Relaxed structures: NiTeS

One point defect at a time was put into a sheet of NiTeS: S vacancy; Ni vacancy. The perfect cell has 36 atoms. Its lattice was held, and the atoms relaxed.

A sheet of NiTeS, relaxed in r2SCAN:
36
Lattice="-10.6055 -6.1231 0 10.6055 -6.1231 0 0 0 15.5067" pbc="T T F"
S -3.535 -8.164 6.473
S 0 -8.164 6.473
S 3.535 -8.164 6.473
S -8.838 -5.103 6.473
S -5.303 -5.103 6.473
S -1.768 -5.103 6.473
S 1.768 -5.103 6.473
S 5.303 -5.103 6.473
S 8.838 -5.103 6.473
S -3.535 -2.041 6.473
S 0 -2.041 6.473
S 3.535 -2.041 6.473
Ni -1.768 -9.185 7.569
Ni 1.768 -9.185 7.569
Ni -7.07 -6.123 7.569
Ni -3.535 -6.123 7.569
Ni 0 -6.123 7.569
Ni 3.535 -6.123 7.569
Ni 7.07 -6.123 7.569
Ni -5.303 -3.062 7.569
Ni -1.768 -3.062 7.569
Ni 1.768 -3.062 7.569
Ni 5.303 -3.062 7.569
Ni 0 0 7.569
Te 0 -10.205 9.025
Te -5.303 -7.144 9.025
Te -1.768 -7.144 9.025
Te 1.768 -7.144 9.025
Te 5.303 -7.144 9.025
Te -7.07 -4.082 9.025
Te -3.535 -4.082 9.025
Te 0 -4.082 9.025
Te 3.535 -4.082 9.025
Te 7.07 -4.082 9.025
Te -1.768 -1.021 9.025
Te 1.768 -1.021 9.025

A sheet of NiTeS, relaxed in PBEsol:
36
Lattice="-10.2932 -5.9428 0 10.2932 -5.9428 0 0 0 15.5067" pbc="T T F"
S -3.431 -7.924 6.447
S 0 -7.924 6.447
S 3.431 -7.924 6.447
S -8.578 -4.952 6.447
S -5.147 -4.952 6.447
S -1.716 -4.952 6.447
S 1.716 -4.952 6.447
S 5.147 -4.952 6.447
S 8.578 -4.952 6.447
S -3.431 -1.981 6.447
S 0 -1.981 6.447
S 3.431 -1.981 6.447
Ni -1.716 -8.914 7.52
Ni 1.716 -8.914 7.52
Ni -6.862 -5.943 7.52
Ni -3.431 -5.943 7.52
Ni 0 -5.943 7.52
Ni 3.431 -5.943 7.52
Ni 6.862 -5.943 7.52
Ni -5.147 -2.971 7.52
Ni -1.716 -2.971 7.52
Ni 1.716 -2.971 7.52
Ni 5.147 -2.971 7.52
Ni 0 0 7.52
Te 0 -9.905 9.101
Te -5.147 -6.933 9.101
Te -1.716 -6.933 9.101
Te 1.716 -6.933 9.101
Te 5.147 -6.933 9.101
Te -6.862 -3.962 9.101
Te -3.431 -3.962 9.101
Te 0 -3.962 9.101
Te 3.431 -3.962 9.101
Te 6.862 -3.962 9.101
Te -1.716 -0.99 9.101
Te 1.716 -0.99 9.101

A sheet of NiTeS, relaxed in r2SCAN+rVV10:
36
Lattice="-10.5198 -6.0736 0 10.5198 -6.0736 0 0 0 15.5067" pbc="T T F"
S -3.507 -8.098 6.461
S 0 -8.098 6.461
S 3.507 -8.098 6.461
S -8.767 -5.061 6.461
S -5.26 -5.061 6.461
S -1.753 -5.061 6.461
S 1.753 -5.061 6.461
S 5.26 -5.061 6.461
S 8.767 -5.061 6.461
S -3.507 -2.025 6.461
S 0 -2.025 6.461
S 3.507 -2.025 6.461
Ni -1.753 -9.11 7.56
Ni 1.753 -9.11 7.56
Ni -7.013 -6.074 7.56
Ni -3.507 -6.074 7.56
Ni 0 -6.074 7.56
Ni 3.507 -6.074 7.56
Ni 7.013 -6.074 7.56
Ni -5.26 -3.037 7.56
Ni -1.753 -3.037 7.56
Ni 1.753 -3.037 7.56
Ni 5.26 -3.037 7.56
Ni 0 0 7.56
Te 0 -10.123 9.046
Te -5.26 -7.086 9.046
Te -1.753 -7.086 9.046
Te 1.753 -7.086 9.046
Te 5.26 -7.086 9.046
Te -7.013 -4.049 9.046
Te -3.507 -4.049 9.046
Te 0 -4.049 9.046
Te 3.507 -4.049 9.046
Te 7.013 -4.049 9.046
Te -1.753 -1.012 9.046
Te 1.753 -1.012 9.046

A neutral S vacancy in a sheet of NiTeS, 36-atom cell, relaxed in r2SCAN:
35
Lattice="-10.6055 -6.1231 0 10.6055 -6.1231 0 0 0 15.5067" pbc="T T F"
S -3.528 -8.168 6.449
S 1.768 -5.094 6.449
S -3.543 -2.045 6.449
S -7.051 -8.157 6.481
S 0.016 -8.151 6.481
S 3.519 -8.151 6.481
S -5.299 -5.123 6.481
S -1.768 -5.103 6.486
S 5.303 -5.103 6.486
S 8.834 -5.123 6.481
S -0.019 -2.034 6.481
Ni -5.283 -9.182 7.569
Ni -1.766 -9.186 7.552
Ni 1.768 -8.976 7.587
Ni -6.889 -6.227 7.587
Ni -3.528 -6.141 7.569
Ni 0.012 -6.107 7.569
Ni 3.523 -6.107 7.569
Ni 7.063 -6.141 7.569
Ni -5.304 -3.062 7.552
Ni -1.787 -3.059 7.569
Ni 1.768 -3.06 7.552
Ni -0.181 -0.104 7.587
Te 0.077 -10.249 8.908
Te -8.838 -7.055 8.908
Te -7.147 -4.126 8.908
Te -3.522 -10.189 9.027
Te -1.775 -7.163 9.027
Te 5.31 -7.163 9.027
Te -3.548 -4.066 9.027
Te 0.02 -4.079 9.027
Te 3.515 -4.079 9.027
Te -5.157 -7.228 9.154
Te 1.768 -6.975 9.154
Te -1.913 -1.105 9.154

A neutral S vacancy in a sheet of NiTeS, 36-atom cell, relaxed in PBEsol:
35
Lattice="-10.2932 -5.9428 0 10.2932 -5.9428 0 0 0 15.5067" pbc="T T F"
S -3.422 -7.929 6.415
S -0.002 -7.903 6.448
S 3.433 -7.903 6.448
S -5.127 -4.961 6.448
S 8.558 -4.961 6.448
S 1.716 -4.941 6.415
S -3.44 -1.986 6.415
S -0.017 -1.994 6.448
S 3.448 -1.993 6.448
S -1.716 -4.952 6.487
S 5.147 -4.952 6.487
Ni -5.12 -8.892 7.534
Ni -1.738 -8.901 7.522
Ni -3.437 -5.977 7.534
Ni 6.869 -5.977 7.534
Ni 0.033 -5.931 7.534
Ni 3.398 -5.931 7.534
Ni -5.124 -2.958 7.522
Ni 1.716 -2.998 7.522
Ni -1.742 -2.949 7.534
Ni 1.716 -8.671 7.557
Ni -6.651 -6.064 7.557
Ni -0.211 -0.122 7.557
Te 0.071 -9.945 8.907
Te -8.578 -6.852 8.907
Te -6.933 -4.003 8.907
Te -3.427 -9.901 9.092
Te -1.716 -6.939 9.092
Te 5.147 -6.939 9.092
Te -3.435 -3.959 9.092
Te 0.005 -3.96 9.092
Te 3.426 -3.96 9.092
Te -5.001 -7.017 9.255
Te 1.716 -6.765 9.255
Te -1.861 -1.075 9.255

A neutral S vacancy in a sheet of NiTeS, 36-atom cell, relaxed in r2SCAN+rVV10:
35
Lattice="-10.5198 -6.0736 0 10.5198 -6.0736 0 0 0 15.5067" pbc="T T F"
S -3.502 -8.101 6.439
S 1.753 -5.056 6.439
S -3.512 -2.027 6.439
S -6.998 -8.092 6.466
S 0.013 -8.088 6.466
S 3.494 -8.088 6.466
S -5.258 -5.078 6.466
S -1.753 -5.061 6.478
S 5.26 -5.061 6.478
S 8.764 -5.078 6.466
S -0.015 -2.018 6.466
Ni -5.243 -9.104 7.565
Ni -1.755 -9.11 7.55
Ni 1.753 -8.903 7.585
Ni -6.833 -6.177 7.585
Ni -3.504 -6.091 7.565
Ni 0.014 -6.063 7.565
Ni 3.492 -6.063 7.565
Ni 7.011 -6.091 7.565
Ni -5.258 -3.036 7.55
Ni -1.77 -3.03 7.565
Ni 1.753 -3.039 7.55
Ni -0.18 -0.104 7.585
Te 0.073 -10.165 8.92
Te -8.767 -7.001 8.92
Te -7.087 -4.092 8.92
Te -3.497 -10.107 9.04
Te -1.762 -7.102 9.04
Te 5.269 -7.102 9.04
Te -3.517 -4.033 9.04
Te 0.019 -4.048 9.04
Te 3.488 -4.048 9.04
Te -5.117 -7.168 9.174
Te 1.753 -6.921 9.174
Te -1.896 -1.095 9.174

A neutral Ni vacancy in a sheet of NiTeS, 36-atom cell, relaxed in r2SCAN:
35
Lattice="-10.6055 -6.1231 0 10.6055 -6.1231 0 0 0 15.5067" pbc="T T F"
S 8.636 -5.033 6.192
S -0.05 -2.235 6.192
S 1.71 -11.248 6.47
S 7.014 -8.186 6.466
S -1.811 -5.235 6.506
S 5.157 -5.058 6.506
S -3.596 -8.21 6.612
S 3.414 -8.245 6.561
S -0.057 -8.141 6.607
S -5.443 -5.151 6.561
S 1.688 -5.116 6.612
S 3.518 -2.086 6.607
Te 10.336 -6.268 7.381
Ni 6.973 -6.139 7.375
Ni -1.84 -3.122 7.375
Ni -1.819 -9.185 7.647
Ni 5.239 -9.211 7.587
Ni -3.59 -6.164 7.626
Ni 3.463 -6.134 7.626
Ni 1.733 -3.09 7.647
Ni 1.677 -9.204 7.706
Ni -7.142 -6.175 7.706
Ni -0.096 -6.105 7.725
Ni 5.261 -3.138 7.725
Te 5.377 -7.114 8.967
Te -3.482 -4.016 8.967
Te 3.505 -10.212 9.107
Te -5.35 -7.154 9.117
Te -1.87 -7.194 9.123
Te 1.726 -7.164 9.117
Te 7.099 -4.25 9.102
Te 3.431 -4.13 9.123
Te -0.14 -3.957 9.102
Te -0.083 -9.914 9.435
Te 1.969 -1.222 9.435

A neutral Ni vacancy in a sheet of NiTeS, 36-atom cell, relaxed in PBEsol:
35
Lattice="-10.2932 -5.9428 0 10.2932 -5.9428 0 0 0 15.5067" pbc="T T F"
S -1.945 -10.756 6.105
S -0.003 -2.234 6.105
S 6.79 -7.955 6.392
S 1.695 -10.897 6.509
S -1.749 -5.1 6.503
S 4.993 -4.892 6.503
S -3.498 -7.953 6.615
S 3.309 -7.988 6.57
S -0.025 -7.886 6.604
S -5.272 -5.01 6.57
S 1.648 -4.981 6.615
S 3.442 -2.006 6.604
Ni 6.793 -5.953 7.306
Ni -1.768 -3.01 7.306
Te 9.912 -6.152 7.376
Ni 5.104 -8.929 7.537
Ni -1.755 -8.955 7.57
Ni -3.477 -5.969 7.625
Ni 3.377 -5.954 7.625
Ni 1.651 -2.97 7.57
Ni 1.634 -8.962 7.705
Ni -6.954 -5.974 7.705
Ni -0.082 -5.941 7.736
Ni 5.098 -3.028 7.736
Te 5.248 -6.871 9.023
Te -3.335 -3.89 9.023
Te 6.875 -4.158 9.138
Te -0.172 -3.837 9.138
Te 3.458 -9.879 9.178
Te -1.827 -7.048 9.178
Te 1.714 -6.965 9.208
Te -5.184 -6.904 9.208
Te 3.267 -3.985 9.178
Te -0.069 -9.726 9.427
Te 1.827 -1.124 9.427

A neutral Ni vacancy in a sheet of NiTeS, 36-atom cell, relaxed in r2SCAN+rVV10:
35
Lattice="-10.5198 -6.0736 0 10.5198 -6.0736 0 0 0 15.5067" pbc="T T F"
S 8.561 -4.98 6.175
S -0.042 -2.227 6.175
S 6.953 -8.123 6.439
S 1.698 -11.156 6.474
S -1.797 -5.192 6.496
S 5.115 -5.018 6.496
S 3.387 -8.177 6.552
S -3.57 -8.14 6.606
S -0.054 -8.07 6.601
S -5.397 -5.109 6.552
S 1.677 -5.079 6.606
S 3.495 -2.069 6.601
Te 10.227 -6.232 7.386
Ni 6.925 -6.093 7.372
Ni -1.824 -3.087 7.372
Ni -1.805 -9.113 7.642
Ni 5.201 -9.134 7.58
Ni -3.562 -6.107 7.627
Ni 3.441 -6.089 7.627
Ni 1.716 -3.064 7.642
Ni 1.665 -9.135 7.705
Ni -7.087 -6.122 7.705
Ni -0.095 -6.052 7.728
Ni 5.222 -3.114 7.728
Te 5.342 -7.056 8.986
Te -3.449 -3.977 8.986
Te 3.485 -10.125 9.118
Te -5.307 -7.091 9.135
Te -1.859 -7.137 9.136
Te 1.716 -7.108 9.135
Te 7.046 -4.227 9.115
Te 3.401 -4.099 9.136
Te -0.147 -3.916 9.115
Te -0.082 -9.853 9.433
Te 1.936 -1.202 9.433
